Relaxed structures: Sc4BiAs2

One point defect at a time was put into Sc4BiAs2: Sc vacancy (8-fold site); Sc vacancy (3-fold site); Bi vacancy. The perfect cell has 28 atoms. Its lattice was held, and the atoms relaxed.

Sc4BiAs2 (P21/m), relaxed in r2SCAN:
{"group": "P2_1/m", "cell": {"a": 3.96, "b": 12.889, "c": 6.642, "beta": 107.34}, "sites": [["As", "4f", 0.3668, 0.5561, 0.7334], ["Bi", "2e", 0.107, 0.75, 0.2136], ["Sc", "2a", 0, 0, 0], ["Sc", "2e", 0.4312, 0.75, 0.8618], ["Sc", "4f", 0.2608, 0.1203, 0.5219]]}

Sc4BiAs2 (P21/m), relaxed in PBEsol:
{"group": "P2_1/m", "cell": {"a": 3.936, "b": 12.764, "c": 6.537, "beta": 107.52}, "sites": [["As", "4f", 0.3668, 0.5568, 0.7334], ["Bi", "2e", 0.1083, 0.75, 0.2164], ["Sc", "2a", 0, 0, 0], ["Sc", "2e", 0.4331, 0.75, 0.8658], ["Sc", "4f", 0.2612, 0.1195, 0.5226]]}

Sc4BiAs2 (P21/m), relaxed in r2SCAN+D3(BJ):
{"group": "P2_1/m", "cell": {"a": 3.938, "b": 12.809, "c": 6.594, "beta": 107.38}, "sites": [["As", "4f", 0.3665, 0.0561, 0.7332], ["Bi", "2e", 0.1065, 0.25, 0.2133], ["Sc", "2a", 0, 0, 0], ["Sc", "2e", 0.4306, 0.25, 0.8619], ["Sc", "4f", 0.2613, 0.6207, 0.5224]]}

A neutral Sc vacancy (8-fold site) in Sc4BiAs2 (P21/m), 28-atom cell, relaxed in r2SCAN:
27
Lattice="1.9801 6.3401 0 -7.9205 0 0 3.9603 0 12.8887" pbc="T T T"
Sc -2.005 6.309 0.041
Sc 2.005 6.334 0.099
As -0.009 4.638 0.794
As -3.95 4.662 0.853
Sc -5.911 3.022 1.532
Sc -2.008 2.979 1.54
Bi -4.029 1.334 3.222
Bi 0.076 1.34 3.222
Sc -0.004 5.65 3.222
Sc -2.008 2.979 4.904
Sc 2.01 3.022 4.912
As -3.95 4.662 5.591
As -0.009 4.638 5.65
Sc 2.005 6.334 6.345
Sc -2.005 6.309 6.403
As -1.981 1.664 7.164
As 1.98 1.682 7.16
Sc -3.958 3.343 7.954
Sc -0.004 3.314 7.97
Sc -1.982 0.886 9.667
Sc 1.978 0.886 9.666
Bi -1.982 4.981 9.66
Bi 1.979 4.981 9.673
Sc 0.002 3.343 11.379
Sc 3.956 3.314 11.364
As -1.98 1.682 12.173
As 1.979 1.664 12.169

A neutral Sc vacancy (8-fold site) in Sc4BiAs2 (P21/m), 28-atom cell, relaxed in PBEsol:
27
Lattice="1.9679 6.2343 0 -7.8716 0 0 3.9358 0 12.764" pbc="T T T"
Sc -1.991 6.21 0.032
Sc -5.88 6.217 0.058
As -0.012 4.556 0.784
As -3.923 4.608 0.903
Sc -1.996 2.922 1.53
Sc -5.874 2.974 1.519
Bi -4.031 1.275 3.191
Bi 0.103 1.295 3.191
Sc 0 5.556 3.191
Sc -1.996 2.922 4.852
Sc 1.997 2.974 4.863
As -3.923 4.608 5.479
As -0.012 4.556 5.598
Sc 1.991 6.217 6.324
Sc -1.991 6.21 6.35
As -1.97 1.641 7.1
As 1.968 1.66 7.096
Sc -3.933 3.31 7.841
Sc -0.004 3.264 7.89
Sc -1.969 0.864 9.575
Sc 1.966 0.864 9.571
Bi -1.969 4.887 9.575
Bi 1.967 4.887 9.571
Sc 0.003 3.31 11.305
Sc 3.931 3.264 11.256
As 1.966 1.641 12.046
As -1.967 1.66 12.05

A neutral Sc vacancy (8-fold site) in Sc4BiAs2 (P21/m), 28-atom cell, relaxed in r2SCAN+D3(BJ):
27
Lattice="1.9692 6.2926 0 -7.8769 0 0 3.9384 0 12.8089" pbc="T T T"
Sc -1.995 6.264 0.045
Sc 1.995 6.287 0.099
As -0.01 4.599 0.784
As -3.927 4.634 0.876
Sc -5.881 2.997 1.535
Sc -1.995 2.951 1.543
Bi -4.014 1.302 3.202
Bi 0.085 1.305 3.202
Sc -0.005 5.591 3.202
Sc -1.995 2.951 4.861
Sc 1.996 2.997 4.87
As -3.927 4.634 5.529
As -0.01 4.599 5.62
Sc 1.995 6.287 6.306
Sc -1.995 6.264 6.359
As -1.971 1.654 7.117
As 1.97 1.674 7.113
Sc -3.936 3.331 7.896
Sc -0.005 3.293 7.928
Sc -1.971 0.884 9.608
Sc 1.967 0.884 9.606
Bi -1.971 4.948 9.602
Bi 1.968 4.948 9.612
Sc 0.002 3.331 11.317
Sc 3.934 3.293 11.285
As -1.969 1.674 12.1
As 1.968 1.654 12.096

A neutral Sc vacancy (3-fold site) in Sc4BiAs2 (P21/m), 28-atom cell, relaxed in r2SCAN:
27
Lattice="1.9801 6.3401 0 -7.9205 0 0 3.9603 0 12.8887" pbc="T T T"
As -3.954 4.673 0.732
As 0.013 4.674 0.722
Sc -5.931 3.03 1.534
Sc -1.976 3.034 1.531
Bi -3.96 1.359 3.198
Sc 0.009 5.459 3.227
Bi -0.01 1.393 3.252
Sc -3.977 5.469 3.252
Sc 2.009 3.033 4.945
Sc -2.044 3.023 4.961
As -0.027 4.644 5.74
As -3.975 4.646 5.787
Sc -0.004 0.019 6.387
Sc -2.025 6.327 6.549
As -2.03 1.683 7.229
As 1.966 1.697 7.204
Sc -0.057 3.259 7.999
Sc 1.78 0.812 9.641
Sc -1.741 0.752 9.657
Bi 2.043 4.807 9.652
Bi -1.971 5.12 9.711
Sc -0.011 3.352 11.319
Sc 4.016 3.395 11.327
As -1.978 1.715 12.116
As 2.019 1.729 12.115
Sc -1.961 6.322 12.729
Sc 0.013 0.018 12.833

A neutral Sc vacancy (3-fold site) in Sc4BiAs2 (P21/m), 28-atom cell, relaxed in PBEsol:
27
Lattice="1.9679 6.2343 0 -7.8716 0 0 3.9358 0 12.764" pbc="T T T"
As -3.925 4.598 0.743
As 0.015 4.585 0.711
Sc -5.891 2.973 1.507
Sc -1.964 2.976 1.509
Bi -3.94 1.337 3.176
Bi -0.01 1.383 3.212
Sc -3.966 5.375 3.249
Sc 0.018 5.382 3.187
Sc -2.033 2.973 4.919
Sc 1.983 2.983 4.891
As -0.03 4.577 5.671
As -3.963 4.55 5.784
Sc -3.984 0.005 6.44
Sc -0.017 0.029 6.35
As 1.966 1.701 7.134
As -2.052 1.686 7.178
Sc -0.069 3.22 7.912
Sc 1.795 0.804 9.541
Bi 2.059 4.685 9.501
Sc -1.735 0.709 9.559
Bi -1.964 5.015 9.606
Sc -0.007 3.313 11.217
Sc 4.003 3.313 11.207
As -1.949 1.674 11.994
As 2.003 1.7 11.995
Sc -1.949 6.221 12.637
Sc 0.022 0.017 12.722

A neutral Sc vacancy (3-fold site) in Sc4BiAs2 (P21/m), 28-atom cell, relaxed in r2SCAN+D3(BJ):
27
Lattice="1.9692 6.2926 0 -7.8769 0 0 3.9384 0 12.8089" pbc="T T T"
As -3.93 4.64 0.73
As 0.014 4.636 0.71
Sc -5.898 3.006 1.528
Sc -1.964 3.009 1.527
Bi -3.94 1.343 3.177
Bi -0.01 1.378 3.226
Sc -3.958 5.42 3.242
Sc 0.01 5.416 3.203
Sc -2.035 2.996 4.926
Sc 1.993 3.008 4.906
As -0.029 4.611 5.702
As -3.958 4.601 5.773
Sc -0.009 0.019 6.364
Sc -2.016 6.28 6.505
As -2.034 1.682 7.192
As 1.959 1.695 7.157
Sc -0.063 3.242 7.953
Sc -1.729 0.74 9.598
Sc 1.777 0.814 9.579
Bi 2.044 4.76 9.564
Bi -1.962 5.081 9.643
Sc -0.008 3.336 11.244
Sc 3.999 3.365 11.241
As -1.962 1.703 12.041
As 2.009 1.72 12.041
Sc -1.949 6.28 12.663
Sc 0.016 0.024 12.766

A neutral Bi vacancy in Sc4BiAs2 (P21/m), 28-atom cell, relaxed in r2SCAN:
27
Lattice="1.9801 6.3401 0 -7.9205 0 0 3.9603 0 12.8887" pbc="T T T"
As -3.962 4.661 0.732
As 0 4.656 0.734
Sc -5.929 3.07 1.573
Sc -1.996 3.071 1.568
Bi -0.004 1.338 3.222
Sc -3.826 5.51 3.222
Sc -0.123 5.502 3.222
Sc -1.996 3.071 4.876
Sc 1.992 3.07 4.871
As -3.962 4.661 5.712
As 0 4.656 5.71
Sc 1.977 6.334 6.474
Sc -1.975 6.226 6.712
As -1.986 1.684 7.15
As 1.987 1.687 7.134
Sc -3.96 3.301 7.977
Sc -0.001 3.293 7.977
Sc -1.98 0.904 9.673
Sc 1.98 0.904 9.66
Bi -1.98 4.973 9.674
Bi 1.981 4.973 9.659
Sc 0.001 3.301 11.356
Sc 3.959 3.293 11.356
As -1.974 1.687 12.199
As 1.974 1.684 12.183
Sc 1.985 6.226 12.621
Sc -1.984 6.334 12.859

A neutral Bi vacancy in Sc4BiAs2 (P21/m), 28-atom cell, relaxed in PBEsol:
27
Lattice="1.9679 6.2343 0 -7.8716 0 0 3.9358 0 12.764" pbc="T T T"
As -3.949 4.582 0.784
As 0.009 4.569 0.775
Sc -5.89 2.966 1.544
Sc -1.988 3.005 1.567
Bi 0.003 1.283 3.191
Sc -0.27 5.55 3.191
Sc -3.642 5.579 3.191
Sc -1.988 3.005 4.815
Sc 1.982 2.966 4.838
As -3.949 4.582 5.598
As 0.009 4.569 5.607
Sc 1.963 6.211 6.42
Sc -1.964 6.115 6.617
As 1.973 1.649 7.083
As -1.976 1.653 7.077
Sc -3.931 3.264 7.868
Sc -0.007 3.251 7.872
Sc -1.967 0.865 9.571
Sc 1.969 0.865 9.575
Bi -1.967 4.865 9.589
Bi 1.969 4.865 9.557
Sc 0.005 3.264 11.278
Sc 3.929 3.251 11.274
As -1.963 1.649 12.063
As 1.96 1.653 12.069
Sc 1.972 6.115 12.529
Sc -1.973 6.211 12.726

A neutral Bi vacancy in Sc4BiAs2 (P21/m), 28-atom cell, relaxed in r2SCAN+D3(BJ):
27
Lattice="1.9692 6.2926 0 -7.8769 0 0 3.9384 0 12.8089" pbc="T T T"
As -3.948 4.623 0.751
As 0.008 4.608 0.761
Sc -5.884 3.011 1.568
Sc -1.997 3.033 1.575
Bi 0 1.3 3.202
Sc -3.705 5.548 3.202
Sc -0.233 5.553 3.202
Sc -1.997 3.033 4.83
Sc 1.993 3.011 4.837
As 0.008 4.608 5.643
As -3.948 4.623 5.654
Sc 1.962 6.278 6.425
Sc -1.961 6.178 6.635
As -1.975 1.67 7.102
As 1.975 1.669 7.092
Sc -3.935 3.284 7.923
Sc -0.003 3.277 7.918
Sc -1.968 0.895 9.61
Sc 1.971 0.895 9.603
Bi -1.967 4.934 9.615
Bi 1.971 4.934 9.599
Sc 0.004 3.284 11.29
Sc 3.935 3.277 11.296
As -1.963 1.669 12.121
As 1.964 1.67 12.111
Sc 1.978 6.178 12.578
Sc -1.977 6.278 12.789
